Computed properties of Zr4PtPd3Si8 (Pm)

Zr4PtPd3Si8 was built from Ti4PtPd3Si8 (Pm; itself made from TiSi by substitution) by replacing Ti by Zr.

VASP relaxed the cell in PBE, with PBE PAW potentials (Si, Zr_sv, Pd, Pt), a 450 eV cutoff, Gaussian smearing of 0.1 eV. A copy was also relaxed with the machine-learned potential PET-MAD-S 1.6.

Computing times, on virtual CPUs of a shared server
Method | k-points | One run
PBE (VASP) | 5×8×3 | 4.7 min on 2 CPUs
r2SCAN (VASP) | 5×8×3 | 3.6 min on 6 CPUs
PET-MAD-S 1.6 | n/a | under 1 s on 1 CPU
One run is the wall time to compute the 16-atom cell from scratch, at fixed geometry with those k-points, plus any analysis of its bands, orbitals and charges, which differs between methods.

The density of states is a broadened average over interpolated bands, and can be 20% or more from the value at the Fermi level itself.

The crystal is monoclinic (Pm). Its primitive cell in fractional coordinates:
a, b, c = 6.821, 3.74, 10.362 Å; α, β, γ = 90°, 83.9°, 90°
Si 0.5337 0 0.44
Si 0.4938 0.5 0.0501
Si 0.9725 0.5 0.1811
Si 0.0294 0 0.3241
Si 0.6194 0 0.9011
Si 0.4173 0.5 0.5802
Si 0.8764 0.5 0.7151
Si 0.0699 0 0.8324
Zr 0.6843 0 0.1787
Zr 0.3351 0.5 0.309
Zr 0.2124 0 0.0602
Zr 0.1127 0 0.5736
Pd 0.7822 0.5 0.4079
Pd 0.6333 0 0.6658
Pd 0.362 0.5 0.8221
Pt 0.8655 0.5 0.9587

At 0 K, PET-MAD-S 1.6 finds no imaginary vibration in a supercell of 64 atoms.

Property | Method and value
Formation energy (eV/atom) | PBE gives −0.608, PET-MAD-S 1.6 gives −0.618
Volume per atom (Å³) | PBE gives 16.43, PET-MAD-S 1.6 gives 16.23
Bulk modulus (GPa) | PET-MAD-S 1.6 gives 131
Density of states within 0.4 eV of E_F (states/eV per atom) | PBE gives 0.41

It has no band gap in PBE, and the states at the Fermi level are mainly Zr d and Pd d.